Relaxed structures: InGa3O6

In InGa3O6, every Ga atom was replaced by Al or Sc. Each began in the structure of InGa3O6, and the atoms and the lattice relaxed within its symmetry.

InSc3O6 (Cm), relaxed in PBE (VASP):
{"group": "Cm", "cell": {"a": 13.283, "b": 3.329, "c": 6.377, "beta": 104.47}, "sites": [["In", "2a", 0.1578, 0.5, 0.3206], ["O", "2a", 0.0064, 0.5, 0.7447], ["O", "2a", 0.1647, 0, 0.105], ["O", "2a", 0.1742, 0, 0.5669], ["O", "2a", 0.3299, 0.5, 0.4451], ["O", "2a", 0.3396, 0.5, 0.8847], ["O", "2a", 0.4888, 0, 0.2499], ["Sc", "2a", 0.0904, 0, 0.7938], ["Sc", "2a", 0.3439, 0, 0.6861], ["Sc", "2a", 0.4044, 0.5, 0.2031]]}

InSc3O6 (Cm), held on the lattice of InGa3O6, relaxed in PBE (VASP):
{"group": "Cm", "cell": {"a": 12.806, "b": 3.178, "c": 6.01, "beta": 102.87}, "sites": [["In", "2a", 0.3405, 0, 0.6861], ["O", "2a", 0.0088, 0.5, 0.7704], ["O", "2a", 0.1671, 0, 0.5419], ["O", "2a", 0.1795, 0, 0.1127], ["O", "2a", 0.3121, 0.5, 0.8959], ["O", "2a", 0.3302, 0.5, 0.4424], ["O", "2a", 0.4962, 0, 0.2445], ["Sc", "2a", 0.0992, 0, 0.8], ["Sc", "2a", 0.1593, 0.5, 0.3081], ["Sc", "2a", 0.4071, 0.5, 0.198]]}
